Tetragonal RuPt2Ni2Co5 from first principles

RuPt2Ni2Co5 was derived from RuPt2Ni2Al5 (P4mm; itself made from NiAl by substitution) by replacing Al by Co.

Method
Structure relaxed by PBEsol in the program VASP. Also run on that structure: r2SCAN (GPAW). Relaxed separately: the machine-learned potential PET-OMat-S.

Computing times, on virtual CPUs of a shared Intel Xeon server
Method | k-points | One run
PBEsol (VASP) | 11×11×2 | not given
r2SCAN (GPAW) | 11×11×2 | 20 min on 8 CPUs
TM (VASP) | 11×11×2 | not given
PET-OMat-S | n/a | under 1 s on 1 CPU
One run is the wall time to compute the 10-atom cell from scratch, at fixed geometry with those k-points, plus any analysis of its bands, orbitals and charges, which differs between methods.

A machine-learned potential finds that this structure, once disturbed, distorts and gains at least 122 meV per atom. The density of states is a broadened average over interpolated bands, and can be 20% or more from the value at the Fermi level itself. Bulk RuPt2Ni2Co5 was computed with parallel spins. At its relaxed geometry under PBEsol, the lower of two antiparallel starts ends within 15 meV per magnetic atom, so the true order is left open.

Structure
The crystal is tetragonal (P4mm). Its primitive cell in JSON:
{"lattice_angstrom": [[2.9696, 0.0, 0.0], [0.0, 2.9696, 0.0], [0.0, 0.0, 13.4389]], "species": ["Co", "Co", "Co", "Co", "Co", "Ni", "Ni", "Ru", "Pt", "Pt"], "fractional": [[0.5, 0.5, 0.914], [0.5, 0.5, 0.6888], [0.5, 0.5, 0.4919], [0.5, 0.5, 0.3132], [0.5, 0.5, 0.0901], [0.0, 0.0, 0.0031], [0.0, 0.0, 0.4004], [0.0, 0.0, 0.5933], [0.0, 0.0, 0.804], [0.0, 0.0, 0.2013]]}

Stability
At 0 K, PET-OMat-S finds it unstable against strain. In PBEsol it is unstable against its elements.

Properties
Method | Formation energy (eV/atom) | Spin moment per atom (μB) | Volume per atom (Å³) | Density of states at E_F (states/eV per atom)
PBEsol | 0.152 | 1.10 | 11.85 | 1.67
PET-OMat-S | 0.120 | n/a | 12.35 | n/a
r2SCAN | n/a | 1.38 | n/a | 0.87

It has no band gap in PBEsol, and the states at the Fermi level are mainly Co d.